Magnetic moments of TbNiAs2 (P4/nmm)

The starting structure is that of ErCuP2 (Pnma), with Er replaced by Tb, Cu replaced by Ni, and P replaced by As.

Method
VASP relaxed the atoms and the lattice in PBE, with PBE PAW potentials (Ni_pv, As, Tb_3), a 520 eV cutoff, Gaussian smearing of 0.1 eV and 2×7×7 k-points along the computed cell's own vectors. The spins are collinear and spin–orbit coupling is left out, so no moment has an orbital part. An atom's moment is the part within a sphere round it, so the atoms' moments needn't add up to the cell's.

Computing times, on virtual CPUs of a shared Intel Xeon server
Method | k-points | Work | Runs | Total CPU time
PBE (VASP) | 2×7×7 | 1 cell of 16 atoms, relaxed | 5 | 95 min
A total includes any relaxation, mostly from another method's geometry, and further runs for band edges, spin states, other properties or references, whose cells and meshes can differ.

The 4f electrons of Tb are frozen in the core, as in Tb³⁺, so no computed moment includes theirs. By Hund's rules the free ion has 9 μB, from spin and orbit together, and a crystal's field can lower that. The PBE formation energy is against the pure elements, each relaxed by the same method, and has no fitted corrections. In a test on known compounds, such values lay typically 0.05 eV per atom from measured enthalpies, and over 0.18 in one case of ten. It doesn't show whether the crystal is stable against other compounds.

Structure
The crystal is tetragonal (P4/nmm). Its 16-atom cell in JSON:
{"lattice_angstrom": [[18.8616, 0.0, 0.0], [0.0, 3.966, 0.0], [0.0, 0.0, 3.966]], "species": ["Ni", "Ni", "Ni", "Ni", "As", "As", "As", "As", "As", "As", "As", "As", "Tb", "Tb", "Tb", "Tb"], "fractional": [[0.25, 0.25, 0.25], [0.75, 0.75, 0.75], [0.75, 0.25, 0.25], [0.25, 0.75, 0.75], [0.5, 0.75, 0.75], [0.0, 0.75, 0.75], [0.5, 0.25, 0.25], [0.0, 0.25, 0.25], [0.1796, 0.25, 0.75], [0.3204, 0.75, 0.25], [0.8204, 0.75, 0.25], [0.6796, 0.25, 0.75], [0.3791, 0.25, 0.75], [0.8791, 0.25, 0.75], [0.6209, 0.75, 0.25], [0.1209, 0.75, 0.25]]}

Spin moments in μB, without the 4f electrons of Tb, in the same order of atoms:
PBE: 0.00 0.00 0.00 0.00 0.00 0.00 0.00 0.00 0.00 0.00 0.00 0.00 0.00 0.00 0.00 0.00

Results
Net spin moment of the 16-atom cell, without the 4f electrons of Tb: PBE gives 0.01 μB
Formation energy: PBE gives −0.879 eV/atom
Volume: PBE gives 18.54 Å³ per atom

In PBE the state given has no atom with a moment of 0.1 μB or more, and no gap or one of under 0.1 eV. Its spins started with sizes of 1.5 μB on Ni. The crystal was first relaxed from a start with parallel spins, and two other patterns of signs were then tried at that geometry. Both ended with much the same moments as the first. An order that wasn't tried may lie lower. The relaxation kept the symmetry of the atoms and their starting spins. Any distortions of under 0.02 Å were then averaged out. The crystal started in the space group Pnma and ended in P4/nmm.